MgZr2As2 (P4/mbm)

The starting structure is a calculated one from the Alexandria database (agm002994693).

How was it computed?
r2SCAN: meta-GGA DFT (our DFT code), gave the structure
HSE06: hybrid DFT (our DFT code), at the r2SCAN geometry
PBEsol: plane-wave DFT (our DFT code), relaxed for itself
PET-OMAD-S: machine-learned potential, relaxed for itself

Computing times, on virtual CPUs of a shared AMD EPYC server
Method | k-points | One run
r2SCAN (our DFT code) | 4×4×9 | 38 s on 1 CPU
r2SCAN (VASP) | 4×4×9 | not given
PBEsol (our DFT code) | 4×4×9 | 29 s on 1 CPU
r2SCAN (our DFT code, second run) | 4×4×9 | 27 s on 1 CPU
HSE06 (our DFT code) | 4×4×9 | 83 s on 6 CPUs
HSE03 (our DFT code) | 4×4×9 | 45 s on 6 CPUs
PET-OMAD-S | n/a | under 1 s on 1 CPU
One run is the wall time to compute the 10-atom cell from scratch, at fixed geometry with those k-points, plus any analysis of its bands, orbitals and charges, which differs between methods.

HSE06 tends to make a metal's bands too wide and its moments too large, so a GGA is often nearer to measurement. The density of states is a broadened average over interpolated bands, and can be 20% or more from the value at the Fermi level itself.

Where are the atoms?
The crystal is tetragonal (P4/mbm). Its primitive cell in fractional coordinates:
a, b, c = 7.342, 7.342, 3.606 Å; α, β, γ = 90°, 90°, 90°
Mg 0 0 0
Mg 0.5 0.5 0
As 0.3496 0.8496 0
As 0.6504 0.1504 0
As 0.1504 0.3496 0
As 0.8496 0.6504 0
Zr 0.1449 0.6449 0.5
Zr 0.8551 0.3551 0.5
Zr 0.3551 0.1449 0.5
Zr 0.6449 0.8551 0.5

What does the calculation predict?
Property | r2SCAN | HSE06 | PBEsol | PET-OMAD-S
Formation energy (eV/atom) | −0.970 | n/a | −0.899 | −0.930
Volume per atom (Å³) | 19.44 | n/a | 18.90 | 18.75
Bulk modulus (GPa) | n/a | n/a | 111 | 104
Density of states at E_F (states/eV per atom) | 0.37 | 0.20 | 0.54 | n/a
Shear modulus (GPa) | n/a | n/a | 52 | 69
Highest phonon at Γ (cm⁻¹) | n/a | n/a | 255 | 269

It has no band gap in r2SCAN, and the states at the Fermi level are mainly Zr d. It has none in HSE06 or HSE03 either.

What is known of its stability?
At 0 K, PBEsol finds no imaginary vibration at the zone centre.